Relaxed structures: ScInZnSe3

One point defect at a time was put into ScInZnSe3: Zn vacancy; Se vacancy (next to 1 Sc and 3 Zn). The perfect cell has 24 atoms. Its lattice was held, and the atoms relaxed.

A neutral Zn vacancy in ScInZnSe3 (P21/m), 24-atom cell, relaxed in r2SCAN (VASP):
23
Lattice="0 -7.8655 0 7.9967 0 -0.0913 -3.7511 -3.9327 9.9321" pbc="T T T"
Se 1.62 -6.824 0.575
Se 1.62 -3.007 0.575
Zn 0.315 -0.983 0.957
In 5.174 -6.805 2.245
In 5.174 -3.027 2.245
Se -0.662 -8.849 3.216
Sc 1.197 -6.827 3.347
Se -0.697 -4.916 3.313
Sc 1.197 -3.005 3.347
Se 3.106 -8.849 3.555
Se 3.112 -4.916 3.656
Se 1.178 -6.886 6.054
Se 1.178 -2.946 6.054
Sc 3.073 -8.849 6.27
Sc 3.056 -4.916 6.41
Se 4.898 -6.88 6.633
Se 4.898 -2.952 6.633
In -0.425 -8.849 7.529
In -0.987 -4.916 8.386
Zn 3.93 -10.646 8.902
Zn 3.93 -7.051 8.902
Se 2.32 -8.849 9.021
Se 2.555 -4.916 9.171

A neutral Zn vacancy in ScInZnSe3 (P21/m), 24-atom cell, relaxed in PBEsol (VASP):
23
Lattice="0 -7.7587 0 7.8298 0 -0.0419 -3.6143 -3.8793 9.6898" pbc="T T T"
Se 1.706 -6.696 0.551
Se 1.706 -3.003 0.551
Zn 0.427 -0.97 0.932
In 5.08 -6.724 2.066
In 5.08 -2.974 2.066
Se -0.648 -8.728 3.141
Se -0.691 -4.849 3.223
Sc 1.188 -6.727 3.309
Sc 1.188 -2.971 3.309
Se 3.063 -8.728 3.513
Se 3.105 -4.849 3.579
Se 1.122 -6.765 6.007
Se 1.122 -2.933 6.007
Sc 2.981 -8.728 6.194
Sc 3.016 -4.849 6.285
Se 4.859 -6.801 6.486
Se 4.859 -2.897 6.486
In -0.611 -8.728 7.575
In -0.835 -4.849 7.912
Zn 3.929 -10.501 8.765
Zn 3.929 -6.956 8.765
Se 2.289 -8.728 8.929
Se 2.535 -4.849 9.046

A neutral Se vacancy (next to 1 Sc and 3 Zn) in ScInZnSe3 (P21/m), 24-atom cell, relaxed in r2SCAN (VASP):
23
Lattice="0 -7.8655 0 7.9967 0 -0.0913 -3.7511 -3.9327 9.9321" pbc="T T T"
Se 1.668 -6.899 0.741
Se 1.668 -2.933 0.741
Zn 0.048 -0.983 0.898
Zn 0.234 -4.916 1.037
In 4.931 -6.95 1.976
In 4.931 -2.882 1.976
Se -0.682 -8.849 3.24
Se -0.675 -4.916 3.298
Sc 1.179 -6.906 3.486
Se 3.149 -4.916 3.512
Sc 1.179 -2.926 3.486
Se 3.115 -8.849 3.712
Sc 3.13 -4.916 6.081
Se 1.223 -6.836 6.217
Se 1.223 -2.996 6.217
Sc 3.084 -8.849 6.393
Se 4.928 -6.84 6.655
Se 4.928 -2.992 6.655
In -0.666 -4.916 7.807
In -0.723 -8.849 7.877
Zn 3.933 -11.14 8.866
Zn 3.933 -6.557 8.866
Se 2.653 -8.849 9.18

A neutral Se vacancy (next to 1 Sc and 3 Zn) in ScInZnSe3 (P21/m), 24-atom cell, relaxed in PBEsol (VASP):
23
Lattice="0 -7.7587 0 7.8298 0 -0.0419 -3.6143 -3.8793 9.6898" pbc="T T T"
Se 1.681 -6.813 0.699
Se 1.681 -2.885 0.699
Zn 0.063 -0.97 0.922
Zn 0.239 -4.849 1.016
In 4.908 -6.864 1.878
In 4.908 -2.834 1.878
Se -0.691 -8.728 3.239
Se -0.696 -4.849 3.257
Sc 1.178 -6.809 3.424
Se 3.125 -4.849 3.401
Sc 1.178 -2.89 3.424
Se 3.089 -8.728 3.611
Sc 3.111 -4.849 5.958
Se 1.218 -6.736 6.127
Se 1.218 -2.963 6.127
Sc 3.058 -8.728 6.26
Se 4.909 -6.757 6.503
Se 4.909 -2.942 6.503
In -0.66 -4.849 7.711
In -0.694 -8.728 7.759
Zn 3.857 -11.009 8.681
Zn 3.857 -6.448 8.681
Se 2.583 -8.728 9.026
